In2AlP2As (Cm)

This crystal was built from In2GaP2As (Cm; itself made from InP by substitution) by replacing Ga by Al.

How was it computed?
We optimised the atoms and lattice with plane-wave PBE in VASP, keeping the symmetry. We then ran the hybrid HSE06@PBE (GPAW) on the result.

Computing times, on virtual CPUs of a shared server
Method | k-points | One run
PBE (VASP) | 7×7×3 | not given
r2SCAN+D3(BJ) (GPAW) | 7×7×3 | 18 min on 8 CPUs
HSE06@PBE (GPAW) | 4×4×2 | 15 min on 4 CPUs
One run is the wall time to compute the 12-atom cell from scratch, at fixed geometry with those k-points, plus any analysis of its bands, orbitals and charges, which differs between methods.

The formation energy's elemental references include orthorhombic P.

Where are the atoms?
{"space_group": "Cm (No. 8)", "abc_angstrom": [18.113, 4.152, 8.314], "angles": [90, 103.26, 90], "sites": [["P", "2a", 0.5894, 0, 0.0333], ["P", "2a", 0.9197, 0, 0.205], ["P", "2a", 0.2567, 0, 0.3874], ["P", "2a", 0.9044, 0, 0.7072], ["Al", "2a", 0.3311, 0, 0.6654], ["Al", "2a", 0.6668, 0, 0.8366], ["As", "2a", 0.2455, 0, 0.8626], ["As", "2a", 0.5849, 0, 0.5557], ["In", "2a", 0.002, 0, 0.9913], ["In", "2a", 0.3351, 0, 0.1649], ["In", "2a", 0.6706, 0, 0.3352], ["In", "2a", 0.9937, 0, 0.5056]]}

What does the calculation predict?
Property | Method and value
Band gap (eV) | PBE gives 0.72, HSE06@PBE gives 1.39
Formation energy (eV/atom) | PBE gives −0.330
Volume per atom (Å³) | PBE gives 25.36

In PBE the gap is direct; the valence edge is mainly As p and P p; the conduction edge is mainly In s and P s. The tight-binding model GFN1-xTB has no result, as it failed a test of convergence.

What is known of its stability?
At 0 K, the machine-learned potential PET-OMAD-S finds no imaginary vibration in a supercell of 24 atoms.